Relaxed structures: Sc3Cu4Si4

One point defect at a time was put into Sc3Cu4Si4: Si vacancy (3-fold site); Cu vacancy. The perfect cell has 33 atoms. Its lattice was held, and the atoms relaxed.

Sc3Cu4Si4 (C2/m), relaxed in r2SCAN:
{"group": "C2/m", "cell": {"a": 7.507, "b": 13.023, "c": 3.941, "beta": 121.67}, "sites": [["Cu", "8j", 0.194, 0.1718, 0.6938], ["Sc", "2a", 0, 0, 0], ["Sc", "4h", 0, 0.3734, 0.5], ["Si", "4g", 0, 0.2167, 0], ["Si", "4i", 0.1869, 0.5, 0.187]]}

Sc3Cu4Si4 (C2/m), relaxed in PBEsol:
{"group": "C2/m", "cell": {"a": 7.458, "b": 12.943, "c": 3.914, "beta": 121.65}, "sites": [["Cu", "8j", 0.1941, 0.1718, 0.694], ["Sc", "2a", 0, 0, 0], ["Sc", "4h", 0, 0.374, 0.5], ["Si", "4g", 0, 0.2169, 0], ["Si", "4i", 0.1882, 0.5, 0.1883]]}

Sc3Cu4Si4 (started in C2/m), relaxed in r2SCAN+rVV10:
{"group": "Immm", "cell": {"a": 3.931, "b": 6.371, "c": 12.991}, "sites": [["Cu", "8l", 0, 0.306, 0.3282], ["Sc", "2a", 0, 0, 0], ["Sc", "4j", 0, 0.5, 0.1266], ["Si", "4h", 0, 0.1873, 0.5], ["Si", "4i", 0, 0, 0.2166]]}

A neutral Si vacancy (3-fold site) in Sc3Cu4Si4 (C2/m), 33-atom cell, relaxed in r2SCAN:
32
Lattice="-3.9409 -6.3891 0 1.9704 3.1946 6.5115 -7.8818 6.3891 0" pbc="T T T"
Si -5.904 -4.313 0
Si -2.007 -1.993 0
Sc -0.046 0.023 0
Sc -7.886 0.065 0
Sc -3.865 0.097 0
Si -9.856 2.004 0
Si -5.901 2.025 0
Si -5.891 4.421 0
Sc -7.881 3.192 1.646
Sc -3.924 3.232 1.626
Sc -3.96 -3.197 1.653
Cu -1.958 -1.258 2.249
Cu -9.853 1.239 2.24
Cu -5.898 1.196 2.186
Cu -1.986 1.218 2.2
Cu -5.927 5.144 2.249
Cu -5.913 -1.277 2.397
Si -3.94 -0.052 2.82
Si -7.879 -0.025 2.815
Si -0.007 0.002 2.817
Si -1.977 -3.193 3.694
Si -1.97 3.143 3.692
Si -5.909 3.169 3.696
Cu -3.942 1.918 4.114
Cu -3.956 -1.976 4.311
Cu -7.898 1.949 4.262
Cu 0.012 1.937 4.263
Cu -7.882 4.433 4.272
Cu -3.927 4.391 4.326
Sc -5.894 0.037 4.886
Sc -1.989 -0.002 4.858
Sc -5.911 6.386 4.866

A neutral Si vacancy (3-fold site) in Sc3Cu4Si4 (C2/m), 33-atom cell, relaxed in PBEsol:
32
Lattice="-3.9138 -6.3488 0 1.9569 3.1744 6.4714 -7.8276 6.3488 0" pbc="T T T"
Si -5.867 -4.287 0
Si -1.987 -1.97 0
Sc -7.815 0.048 0
Sc -0.04 0.026 0
Sc -3.861 0.081 0
Si -9.784 1.982 0
Si -5.864 2.009 0
Si -5.854 4.405 0
Sc -3.93 -3.175 1.633
Sc -7.827 3.174 1.627
Sc -3.901 3.204 1.613
Cu -1.946 -1.248 2.233
Cu -9.782 1.231 2.225
Cu -5.86 1.193 2.178
Cu -1.973 1.214 2.187
Cu -5.886 5.11 2.237
Cu -5.87 -1.271 2.335
Si -7.825 -0.026 2.803
Si -3.913 -0.044 2.807
Si -0.007 0.004 2.803
Si -1.963 -3.17 3.669
Si -5.868 3.148 3.669
Si -1.956 3.13 3.664
Cu -3.913 1.903 4.136
Cu -7.843 1.936 4.234
Cu 0.011 1.927 4.238
Cu -7.825 4.406 4.246
Cu -3.929 -1.961 4.285
Cu -3.903 4.367 4.294
Sc -1.973 -0.001 4.838
Sc -5.87 6.349 4.844
Sc -5.857 0.029 4.859

A neutral Si vacancy (3-fold site) in Sc3Cu4Si4 (C2/m), 33-atom cell, relaxed in r2SCAN+rVV10:
32
Lattice="-3.9307 -6.3708 0 1.9653 3.1854 6.4957 -7.8614 6.3708 0" pbc="T T T"
Si -5.891 -4.305 0
Si -2.001 -1.986 0
Sc -0.046 0.023 0
Sc -7.855 0.058 0
Sc -3.867 0.087 0
Si -9.829 1.995 0
Si -5.886 2.019 0
Si -5.876 4.412 0
Sc -3.951 -3.186 1.647
Sc -7.861 3.183 1.641
Sc -3.911 3.223 1.621
Cu -1.954 -1.254 2.244
Cu -9.827 1.235 2.235
Cu -5.882 1.196 2.183
Cu -1.981 1.215 2.197
Cu -5.912 5.129 2.246
Cu -5.896 -1.272 2.378
Si -7.858 -0.025 2.808
Si -3.93 -0.05 2.812
Si -0.007 0.002 2.811
Si -1.972 -3.183 3.685
Si -1.965 3.136 3.683
Si -5.892 3.16 3.688
Cu -3.931 1.913 4.118
Cu -3.946 -1.97 4.299
Cu -7.877 1.943 4.25
Cu 0.012 1.932 4.252
Cu -7.862 4.421 4.261
Cu -3.917 4.381 4.313
Sc -1.986 0 4.849
Sc -5.877 0.038 4.874
Sc -5.896 6.369 4.854

A neutral Cu vacancy in Sc3Cu4Si4 (C2/m), 33-atom cell, relaxed in r2SCAN:
32
Lattice="-3.9409 -6.3891 0 1.9704 3.1946 6.5115 -7.8818 6.3891 0" pbc="T T T"
Si -5.922 -1.963 0.019
Si -1.959 -2.002 0.015
Sc -7.887 -0.001 0.022
Sc -3.92 0.006 0.005
Si -5.914 4.38 0.036
Sc -3.95 -3.188 1.648
Sc -7.878 3.157 1.647
Sc -3.936 3.139 1.684
Cu -9.857 1.221 2.19
Cu -5.909 1.217 2.205
Cu -1.967 1.227 2.201
Cu -5.91 -1.274 2.297
Cu -1.97 -1.249 2.255
Cu -5.918 5.127 2.277
Si -7.881 0.014 2.842
Si -3.939 0.046 2.813
Si -0.003 0.018 2.818
Si -5.87 3.128 3.715
Si -2.009 3.119 3.718
Si -9.855 3.174 3.677
Cu -3.953 -1.928 4.226
Cu -7.884 4.447 4.223
Cu -7.875 1.979 4.323
Cu 0 1.973 4.301
Cu -3.931 4.371 4.266
Sc -2.009 0.103 4.845
Sc -5.881 0.085 4.853
Sc -5.904 6.398 4.859
Sc -1.984 -3.179 6.503
Si -3.935 -1.159 6.479
Si -7.896 5.201 6.47
Si -3.932 5.184 6.48

A neutral Cu vacancy in Sc3Cu4Si4 (C2/m), 33-atom cell, relaxed in PBEsol:
32
Lattice="-3.9138 -6.3488 0 1.9569 3.1744 6.4714 -7.8276 6.3488 0" pbc="T T T"
Si -1.946 -1.979 0.02
Sc -7.839 0.003 0.029
Sc -3.885 0.014 0.01
Si -5.877 4.364 0.041
Sc -3.924 -3.174 1.626
Sc -7.825 3.137 1.631
Sc -3.907 3.127 1.656
Cu -1.965 -1.24 2.248
Cu -9.787 1.21 2.177
Cu -5.874 1.206 2.182
Cu -1.95 1.22 2.173
Cu -5.86 -1.271 2.283
Cu -5.877 5.083 2.279
Si -7.827 0.007 2.831
Si -0.002 0.019 2.804
Si -3.914 0.076 2.816
Si -5.814 3.081 3.699
Si -2.007 3.083 3.695
Si -9.788 3.154 3.651
Cu -3.933 -1.913 4.189
Cu -3.905 4.34 4.239
Cu -7.819 4.416 4.195
Cu -7.826 1.963 4.298
Cu 0.002 1.961 4.276
Sc -5.849 0.083 4.832
Sc -1.986 0.098 4.821
Sc -5.865 6.36 4.84
Si -3.906 -1.151 6.428
Si -3.906 5.144 6.438
Si -7.842 5.16 6.429
Sc -1.973 -3.157 6.462
Si -3.92 1.251 6.467

A neutral Cu vacancy in Sc3Cu4Si4 (C2/m), 33-atom cell, relaxed in r2SCAN+rVV10:
32
Lattice="-3.9307 -6.3708 0 1.9653 3.1854 6.4957 -7.8614 6.3708 0" pbc="T T T"
Si -5.905 -1.952 0.016
Si -1.953 -1.994 0.016
Sc -7.868 0 0.023
Sc -3.908 0.007 0.006
Si -5.9 4.37 0.037
Sc -3.941 -3.18 1.643
Sc -7.857 3.147 1.644
Sc -3.925 3.131 1.677
Cu -9.832 1.217 2.186
Cu -5.895 1.213 2.197
Cu -1.96 1.224 2.193
Cu -5.893 -1.272 2.293
Cu -1.967 -1.246 2.252
Cu -5.902 5.11 2.276
Si -7.861 0.013 2.835
Si -0.002 0.018 2.811
Si -3.93 0.052 2.808
Si -5.851 3.112 3.709
Si -2.007 3.105 3.711
Si -9.83 3.165 3.669
Cu -3.945 -1.922 4.213
Cu -7.861 4.434 4.211
Cu -7.857 1.972 4.312
Cu 0.001 1.967 4.29
Cu -3.921 4.359 4.253
Sc -5.867 0.086 4.841
Sc -2.002 0.102 4.833
Sc -5.889 6.381 4.848
Sc -1.979 -3.17 6.487
Si -3.924 -1.156 6.461
Si -7.876 5.184 6.454
Si -3.922 5.167 6.463
